Computed properties of Cd2Hg6SSeTe6 (Pm)

This crystal was built from Cd8SSeTe6 (Pmm2; itself made from Cd4SeTe3 by substitution) by replacing 75% of the Cd by Hg in an ordered pattern.

The geometry is from r2SCAN (VASP, 450 eV cutoff) under symmetry constraints. Single-point runs followed with mBJ (VASP). Values from PBE (Quantum ESPRESSO) follow a separate relaxation.

Computing times, on virtual CPUs of a shared server
Method | k-points | One run
r2SCAN (VASP) | 3×3×4 | not given
PBE (Quantum ESPRESSO) | 3×3×4 | 6 min on 8 CPUs
mBJ (VASP) | 3×3×4 | not given
One run is the wall time to compute the 16-atom cell from scratch, at fixed geometry with those k-points, plus any analysis of its bands, orbitals and charges, which differs between methods.

Spin-orbit coupling is left out of the properties listed below, though the crystal holds Hg and Te. The formation energy's elemental references include the S8 molecule.

data_Cd2Hg6SSeTe6
_symmetry_space_group_name_H-M 'Pm'
_symmetry_Int_Tables_number 6
_cell_length_a 6.417
_cell_length_b 9.118
_cell_length_c 9.14
_cell_angle_alpha 90
_cell_angle_beta 90.03
_cell_angle_gamma 90
loop_
_atom_site_label
_atom_site_fract_x
_atom_site_fract_y
_atom_site_fract_z
S1 0.7481 0.5 0.9978
Se1 0.7503 0 0.0024
Hg1 0.9699 0.2572 0.0003
Cd1 0.5129 0 0.7643
Hg2 0.0112 0.2517 0.5002
Hg3 0.5 0 0.2415
Hg4 0.5093 0.5 0.7639
Cd2 0.5222 0.5 0.2287
Te1 0.2497 0.2495 0.7594
Te2 0.7494 0 0.5004
Te3 0.25 0.2548 0.2411
Te4 0.7464 0.5 0.4991

At 0 K, the machine-learned potential MACE-MPA-0+D3(BJ) finds a vibration that is very soft or unstable. Its r2SCAN energy of mixing from Cd8SSeTe6 and Hg8SSeTe6 in the Pmm2 structure is +3 meV/atom.

Property | r2SCAN | mBJ | PBE
Band gap (eV) | 0.00 | 0.29 | 0.00
Formation energy (eV/atom) | −0.288 | n/a | −0.224
Volume per atom (Å³) | 33.42 | n/a | 34.67

It has no band gap in r2SCAN.